Computed properties of Ti2Mo3Cu (P3m1)

The starting structure is that of Ti (Fm-3m), with 1/2 of the Ti replaced by Mo and 1/6 of the Ti replaced by Cu in one ordered arrangement.

Quantum ESPRESSO relaxed the cell in PBEsol, with GBRV 1.5 ultrasoft PBEsol pseudopotentials, cutoffs of 50 Ry for the orbitals and 400 Ry for the density, and Gaussian smearing of 0.1 eV. A copy was also relaxed with the machine-learned potential SevenNet-0 and LAK (VASP).

Computing times, on virtual CPUs of a shared server
Method | k-points | One run
PBEsol (Quantum ESPRESSO) | 15×15×3 | 3.1 min on 8 CPUs
LAK (VASP) | 15×15×3 | not given
SevenNet-0 | n/a | under 1 s on 1 CPU
One run is the wall time to compute the 6-atom cell from scratch, at fixed geometry with those k-points, plus any analysis of its bands, orbitals and charges, which differs between methods.

A machine-learned potential finds that this structure, once disturbed, distorts and gains at least 175 meV per atom. The density of states is a broadened average over interpolated bands, and can be 20% or more from the value at the Fermi level itself.

The crystal is trigonal (P3m1). Its primitive cell in extended XYZ format, in Å:
6
Lattice="2.7109 0 0 -1.3555 2.3477 0 0 0 14.2768" pbc="T T T"
Ti 0 0 14.116
Ti 1.355 0.783 4.768
Cu 1.355 0.783 11.892
Mo 0 1.565 2.305
Mo 0 0 7.233
Mo 0 1.565 9.655

At 0 K, SevenNet-0 finds a vibration that is very soft or unstable. In PBEsol it is unstable against its elements.

Property | PBEsol | SevenNet-0 | LAK
Formation energy (eV/atom) | 0.278 | −0.054 | n/a
Volume per atom (Å³) | 15.14 | 15.61 | 16.34
Density of states at E_F (states/eV per atom) | 1.19 | n/a | 1.23

It has no band gap in PBEsol, and the states at the Fermi level are mainly Mo d and Ti d.